Pb3ZnSe2Te2 (R3m)

Pb3ZnSe2Te2 was modelled from Pb3CdSe2Te2 (R3m; itself made from PbTe by substitution) by replacing Cd by Zn.

Method
Our DFT code relaxed the cell in PBEsol, with our DFT code's soft PAW datasets, plane waves to 420 eV, Gaussian smearing of 0.02 eV. That geometry also served for G0W0@r2SCAN (VASP). A copy was also relaxed with the machine-learned potential PET-MAD-S 1.6.

Computing times, on virtual CPUs of a shared AMD EPYC server
Method | k-points | One run
PBEsol (our DFT code) | 7×7×7 | 98 s on 1 CPU
r2SCAN (our DFT code) | 7×7×7 | 2.5 min on 1 CPU
mBEEF (VASP) | 7×7×7 | not given
HSE06 (our DFT code) | 4×4×4 | 93 s on 2 CPUs
B3LYP (our DFT code) | 4×4×4 | 1.7 min on 2 CPUs
G0W0@r2SCAN (VASP) | 4×4×4 | not given
PET-MAD-S 1.6 | n/a | under 1 s on 1 CPU
One run is the wall time to compute the 8-atom cell from scratch, at fixed geometry with those k-points, plus any analysis of its bands, orbitals and charges, which differs between methods.

A machine-learned potential finds that this structure, once disturbed, distorts and gains at least 69 meV per atom. The G0W0@r2SCAN gap is rough, as its basis and k-mesh aren't fully converged. Spin-orbit coupling is left out of the properties listed below, though the crystal holds Pb and Te. A review of the runs doubts the band gap from r2SCAN (our DFT code), as this method may have relaxed the cell to another structure than the given one.

Structure
The crystal is trigonal (R3m). Its primitive cell in extended XYZ format, in Å:
8
Lattice="-4.2915 0 0 2.1457 -3.7165 0 2.1457 1.2388 14.1562" pbc="T T T"
Se 0 0 10.892
Se 0 -2.478 3.355
Zn 2.146 -1.239 12.434
Te 0 -2.478 13.698
Te 2.146 -1.239 7.133
Pb 0 -2.478 9.23
Pb 0 0 5.241
Pb -2.146 -1.239 1.72

Zn has 3 Se at 2.92 and 3 Te at 2.78 Å.

Properties
Property | PBEsol | G0W0@r2SCAN | PET-MAD-S 1.6
Band gap (eV) | 0.16 | 0.52 | n/a
Formation energy (eV/atom) | −0.372 | n/a | −0.515
Volume per atom (Å³) | 28.22 | n/a | 30.51
Highest TO phonon at Γ (cm⁻¹) | 145 | n/a | 152

The hybrid B3LYP in our DFT code disagrees on the band gap, giving 0.91 eV. r2SCAN in our DFT code disagrees on the band gap, giving 0.81 eV.

Stability
At 0 K, PBEsol finds it unstable against strain.